Relaxed structures: SrSe

Hydrostatic pressure was applied to SrSe. The atoms and the lattice relaxed at each pressure.

SrSe (Fm-3m), at 8 GPa, relaxed in PBEsol (Quantum ESPRESSO):
{"group": "Fm-3m", "cell": {"a": 5.924}, "sites": [["Se", "4b", 0, 0, 0.5], ["Sr", "4a", 0, 0, 0]]}

SrSe (Fm-3m), at 8 GPa, relaxed in PBE (VASP):
{"group": "Fm-3m", "cell": {"a": 6.01}, "sites": [["Se", "4b", 0, 0, 0.5], ["Sr", "4a", 0, 0, 0]]}
